Relaxed structures: Ga3AsP2O12

Biaxial strain was applied to Ga3AsP2O12 in the (001) plane. Positive strain is tensile. Indices refer to the conventional cell of the ordered crystal (C2). On the hexagonal axes of the simpler crystal in which As and P aren't told apart, (001) is of the type {0001}. The atoms and the rest of the lattice relaxed, so that the only stress is the imposed one.

Ga3AsP2O12 (C2), -1.6% biaxial strain in the (001) plane, relaxed in r2SCAN (VASP):
{"group": "C2", "cell": {"a": 8.498, "b": 4.815, "c": 11.305, "beta": 90.2}, "sites": [["As", "2a", 0, 0.4452, 0], ["Ga", "2b", 0, 0.4537, 0.5], ["Ga", "4c", 0.2264, 0.7746, 0.1715], ["O", "4c", 0.0357, 0.6449, 0.1202], ["O", "4c", 0.0676, 0.6629, 0.6256], ["O", "4c", 0.1507, 0.2349, 0.9613], ["O", "4c", 0.1581, 0.2426, 0.4394], ["O", "4c", 0.2053, 0.0838, 0.6973], ["O", "4c", 0.2076, 0.1289, 0.2263], ["P", "4c", 0.2275, 0.778, 0.6639]]}

Ga3AsP2O12 (C2), -1.6% biaxial strain in the (001) plane, relaxed in PBEsol (VASP):
{"group": "C2", "cell": {"a": 8.513, "b": 4.833, "c": 11.323, "beta": 90.18}, "sites": [["As", "2a", 0, 0.447, 0], ["Ga", "2b", 0, 0.4551, 0.5], ["Ga", "4c", 0.2267, 0.7742, 0.1716], ["O", "4c", 0.0353, 0.6466, 0.1215], ["O", "4c", 0.0671, 0.6627, 0.6255], ["O", "4c", 0.1516, 0.2346, 0.9614], ["O", "4c", 0.1573, 0.2424, 0.4402], ["O", "4c", 0.2052, 0.0838, 0.6977], ["O", "4c", 0.2067, 0.1273, 0.2258], ["P", "4c", 0.2281, 0.7772, 0.6639]]}

Ga3AsP2O12 (C2), -0.8% biaxial strain in the (001) plane, relaxed in r2SCAN (VASP):
{"group": "C2", "cell": {"a": 8.567, "b": 4.854, "c": 11.259, "beta": 90.2}, "sites": [["As", "2a", 0, 0.4468, 0], ["Ga", "2b", 0, 0.4541, 0.5], ["Ga", "4c", 0.2267, 0.7744, 0.1714], ["O", "4c", 0.0374, 0.6454, 0.1202], ["O", "4c", 0.07, 0.6634, 0.6247], ["O", "4c", 0.1495, 0.2384, 0.961], ["O", "4c", 0.1568, 0.2445, 0.4391], ["O", "4c", 0.2061, 0.0801, 0.6981], ["O", "4c", 0.2083, 0.1262, 0.2262], ["P", "4c", 0.2283, 0.7771, 0.664]]}

Ga3AsP2O12 (C2), -0.8% biaxial strain in the (001) plane, relaxed in PBEsol (VASP):
{"group": "C2", "cell": {"a": 8.582, "b": 4.873, "c": 11.279, "beta": 90.15}, "sites": [["As", "2a", 0, 0.4487, 0], ["Ga", "2b", 0, 0.4559, 0.5], ["Ga", "4c", 0.2269, 0.7739, 0.1715], ["O", "4c", 0.0368, 0.6471, 0.1214], ["O", "4c", 0.0696, 0.6633, 0.6245], ["O", "4c", 0.1505, 0.2382, 0.9612], ["O", "4c", 0.1559, 0.2446, 0.4399], ["O", "4c", 0.206, 0.08, 0.6987], ["O", "4c", 0.2074, 0.1243, 0.2258], ["P", "4c", 0.229, 0.7763, 0.664]]}

Ga3AsP2O12 (C2), +0.8% biaxial strain in the (001) plane, relaxed in r2SCAN (VASP):
{"group": "C2", "cell": {"a": 8.705, "b": 4.932, "c": 11.171, "beta": 90.09}, "sites": [["As", "2a", 0, 0.4501, 0], ["Ga", "2b", 0, 0.457, 0.5], ["Ga", "4c", 0.227, 0.7733, 0.1713], ["O", "4c", 0.0403, 0.6465, 0.1201], ["O", "4c", 0.075, 0.665, 0.6226], ["O", "4c", 0.1472, 0.2451, 0.9603], ["O", "4c", 0.1539, 0.2487, 0.4384], ["O", "4c", 0.2078, 0.0724, 0.7], ["O", "4c", 0.2096, 0.1201, 0.2264], ["P", "4c", 0.2303, 0.7752, 0.664]]}

Ga3AsP2O12 (C2), +0.8% biaxial strain in the (001) plane, relaxed in PBEsol (VASP):
{"group": "C2", "cell": {"a": 8.72, "b": 4.951, "c": 11.191, "beta": 90.08}, "sites": [["As", "2a", 0, 0.4522, 0], ["Ga", "2b", 0, 0.4578, 0.5], ["Ga", "4c", 0.2274, 0.773, 0.1713], ["O", "4c", 0.0399, 0.6486, 0.1214], ["O", "4c", 0.0744, 0.6648, 0.6224], ["O", "4c", 0.1481, 0.2453, 0.9607], ["O", "4c", 0.1531, 0.2487, 0.4391], ["O", "4c", 0.2074, 0.0721, 0.7007], ["O", "4c", 0.2088, 0.1182, 0.2259], ["P", "4c", 0.2307, 0.7744, 0.6641]]}

Ga3AsP2O12 (C2), +1.6% biaxial strain in the (001) plane, relaxed in r2SCAN (VASP):
{"group": "C2", "cell": {"a": 8.774, "b": 4.971, "c": 11.124, "beta": 90.04}, "sites": [["As", "2a", 0, 0.4518, 0], ["Ga", "2b", 0, 0.458, 0.5], ["Ga", "4c", 0.2271, 0.7729, 0.1713], ["O", "4c", 0.0418, 0.6472, 0.1201], ["O", "4c", 0.0774, 0.6658, 0.6214], ["O", "4c", 0.146, 0.2485, 0.9599], ["O", "4c", 0.1525, 0.2507, 0.4381], ["O", "4c", 0.2085, 0.0685, 0.701], ["O", "4c", 0.2103, 0.1172, 0.2265], ["P", "4c", 0.2312, 0.7743, 0.664]]}

Ga3AsP2O12 (C2), +1.6% biaxial strain in the (001) plane, relaxed in PBEsol (VASP):
{"group": "C2", "cell": {"a": 8.79, "b": 4.991, "c": 11.147, "beta": 90.05}, "sites": [["As", "2a", 0, 0.4541, 0], ["Ga", "2b", 0, 0.4588, 0.5], ["Ga", "4c", 0.2277, 0.7724, 0.1712], ["O", "4c", 0.0415, 0.6495, 0.1213], ["O", "4c", 0.0769, 0.6657, 0.6211], ["O", "4c", 0.1468, 0.2487, 0.9603], ["O", "4c", 0.1516, 0.2507, 0.4386], ["O", "4c", 0.2081, 0.0681, 0.7018], ["O", "4c", 0.2095, 0.1151, 0.2261], ["P", "4c", 0.2316, 0.7734, 0.6641]]}

Ga3AsP2O12 (C2), +1.6% biaxial strain in the (001) plane, other dimensions held, relaxed in r2SCAN (VASP):
{"group": "C2", "cell": {"a": 8.774, "b": 4.971, "c": 11.214, "beta": 90.16}, "sites": [["As", "2a", 0, 0.4531, 0], ["Ga", "2b", 0, 0.4591, 0.5], ["Ga", "4c", 0.2283, 0.7721, 0.1711], ["O", "4c", 0.0428, 0.6478, 0.1192], ["O", "4c", 0.0783, 0.6657, 0.6207], ["O", "4c", 0.1457, 0.2499, 0.9595], ["O", "4c", 0.1515, 0.2521, 0.4369], ["O", "4c", 0.2087, 0.0674, 0.7017], ["O", "4c", 0.2103, 0.1152, 0.2273], ["P", "4c", 0.2318, 0.7738, 0.6641]]}

Ga3AsP2O12 (C2), +1.6% biaxial strain in the (001) plane, other dimensions held, relaxed in PBEsol (VASP):
{"group": "C2", "cell": {"a": 8.79, "b": 4.991, "c": 11.235, "beta": 90.12}, "sites": [["As", "2a", 0, 0.4553, 0], ["Ga", "2b", 0, 0.4599, 0.5], ["Ga", "4c", 0.2287, 0.7716, 0.1712], ["O", "4c", 0.0425, 0.6501, 0.1204], ["O", "4c", 0.0777, 0.6655, 0.6204], ["O", "4c", 0.1465, 0.25, 0.9597], ["O", "4c", 0.1507, 0.252, 0.4377], ["O", "4c", 0.2083, 0.067, 0.7023], ["O", "4c", 0.2096, 0.1133, 0.2271], ["P", "4c", 0.2322, 0.7729, 0.6641]]}
